Relaxed structures: Au2Cu

Biaxial strain was applied to Au2Cu in the (001) plane. Positive strain is tensile. Indices refer to the conventional cell of the ordered crystal (Cmcm). On the tetragonal axes of the simpler crystal in which Au and Cu aren't told apart, (001) is of the type {110}. The atoms and the rest of the lattice relaxed, so that the only stress is the imposed one.

Au2Cu (Cmcm), -1% biaxial strain in the (001) plane, relaxed in r2SCAN (VASP):
{"group": "Cmcm", "cell": {"a": 3.614, "b": 12.243, "c": 4.225}, "sites": [["Au", "4c", 0, 0.0766, 0.25], ["Au", "4c", 0, 0.2413, 0.75], ["Cu", "4c", 0, 0.4189, 0.25]]}

Au2Cu (Cmcm), -1% biaxial strain in the (001) plane, relaxed in PBEsol (VASP):
{"group": "Cmcm", "cell": {"a": 3.614, "b": 12.064, "c": 4.168}, "sites": [["Au", "4c", 0, 0.0769, 0.25], ["Au", "4c", 0, 0.2426, 0.75], ["Cu", "4c", 0, 0.4182, 0.25]]}

Au2Cu (Cmcm), +1% biaxial strain in the (001) plane, relaxed in r2SCAN (VASP):
{"group": "Cmcm", "cell": {"a": 3.687, "b": 12.49, "c": 4.11}, "sites": [["Au", "4c", 0, 0.0767, 0.25], ["Au", "4c", 0, 0.2423, 0.75], ["Cu", "4c", 0, 0.4184, 0.25]]}

Au2Cu (Cmcm), +1% biaxial strain in the (001) plane, relaxed in PBEsol (VASP):
{"group": "Cmcm", "cell": {"a": 3.687, "b": 12.308, "c": 4.056}, "sites": [["Au", "4c", 0, 0.0773, 0.25], ["Au", "4c", 0, 0.2437, 0.75], ["Cu", "4c", 0, 0.4183, 0.25]]}

Au2Cu (Cmcm), +2% biaxial strain in the (001) plane, relaxed in r2SCAN (VASP) (doubtful: two programs disagree under PBEsol):
{"group": "Cmcm", "cell": {"a": 3.723, "b": 12.614, "c": 4.056}, "sites": [["Au", "4c", 0, 0.0769, 0.25], ["Au", "4c", 0, 0.2428, 0.75], ["Cu", "4c", 0, 0.4185, 0.25]]}

Au2Cu (Cmcm), +2% biaxial strain in the (001) plane, relaxed in PBEsol (VASP) (doubtful: two programs disagree under PBEsol):
{"group": "Cmcm", "cell": {"a": 3.724, "b": 12.429, "c": 3.998}, "sites": [["Au", "4c", 0, 0.0775, 0.25], ["Au", "4c", 0, 0.2445, 0.75], ["Cu", "4c", 0, 0.4183, 0.25]]}

Au2Cu (Cmcm), +2% biaxial strain in the (001) plane, other dimensions held, relaxed in r2SCAN (VASP):
{"group": "Cmcm", "cell": {"a": 3.723, "b": 12.614, "c": 4.168}, "sites": [["Au", "4c", 0, 0.0765, 0.25], ["Au", "4c", 0, 0.2413, 0.75], ["Cu", "4c", 0, 0.4188, 0.25]]}

Au2Cu (Cmcm), +2% biaxial strain in the (001) plane, other dimensions held, relaxed in PBEsol (VASP):
{"group": "Cmcm", "cell": {"a": 3.724, "b": 12.429, "c": 4.112}, "sites": [["Au", "4c", 0, 0.0771, 0.25], ["Au", "4c", 0, 0.2433, 0.75], ["Cu", "4c", 0, 0.4183, 0.25]]}
